Computed properties of NbTa2W3 (Amm2)

NbTa2W3 was derived from TiTa2W3 (Amm2; itself made from Ta by substitution) by replacing Ti by Nb.

Method
Structure relaxed by r2SCAN in our DFT code. Relaxed separately: PBEsol (our DFT code).

Computing times, on virtual CPUs of a shared AMD EPYC server
Method | k-points | One run
r2SCAN (our DFT code) | 11×8×8 | 1.7 min on 1 CPU
PBEsol (our DFT code) | 11×8×8 | 58 s on 1 CPU
TPSS (VASP) | 11×8×8 | not given
TM (VASP) | 11×8×8 | not given
HSE06 (our DFT code) | 9×7×7 | 89 s on 6 CPUs
One run is the wall time to compute the 6-atom cell from scratch, at fixed geometry with those k-points, plus any analysis of its bands, orbitals and charges, which differs between methods.

The plasma energy is the unscreened one, from the bands' slopes on the Fermi surface, which was sampled on a fine grid of its own, and not on the k-mesh. It is not the plasmon's energy, which is shifted by transitions between bands. Among metals that have been measured, Drude fits to optical data mostly come within 10% of such values for simple and noble metals. They are up to about 40% lower for transition metals and their compounds, and lower still for strongly correlated ones. The mean over directions is a root mean square. Spin-orbit coupling can matter with Ta and W: in tests on metals with 5d elements, it lowered the plasma energy by 5% typically and 17% at most. The resistivity is only the part that phonons cause in a perfect, ordered crystal, by the Boltzmann equation with harmonic phonons and no thermal expansion. In tests, half of 74 compounds measured 1.1 to 2 times r2SCAN's value, or 1.2 to 2.1 times PBEsol's, in part from their defects. A quarter measured more, carbides often several times as much, and a few about a third less than was computed. Spin-orbit coupling is left out, and can matter with Ta or W: in tests with Ta, W, Re, Ir and Pt, leaving it out put the resistivity 4 to 36% low. The mean over directions is the inverse of the mean conductivity, and is near a polycrystal's value.

Structure
The crystal is orthorhombic (Amm2). Its primitive cell in JSON:
{"lattice_angstrom": [[3.2072, 0.0, 0.0], [0.0, 2.2962, 6.8412], [0.0, -2.2962, 6.8412]], "species": ["Nb", "Ta", "Ta", "W", "W", "W"], "fractional": [[0.0, 0.003, 0.003], [0.5, 0.5001, 0.5001], [0.5, 0.8308, 0.8308], [0.0, 0.3297, 0.3297], [0.5, 0.1694, 0.1694], [0.0, 0.667, 0.667]]}

Stability
At 0 K, r2SCAN finds no imaginary vibration in a supercell of 216 atoms.

Properties
Property | Method and value
Formation energy (eV/atom) | r2SCAN gives −0.062, PBEsol gives −0.070
Volume per atom (Å³) | r2SCAN gives 16.79, PBEsol gives 16.49
Resistivity from phonons at 300 K (mean over directions), in μΩ cm | r2SCAN gives 8.6, PBEsol gives 6.7
Drude plasma energy (mean over directions), in eV | r2SCAN gives 7.00, PBEsol gives 7.29

It has no band gap in r2SCAN, and the states at the Fermi level are mainly W d and Ta d. It has none in HSE06 either.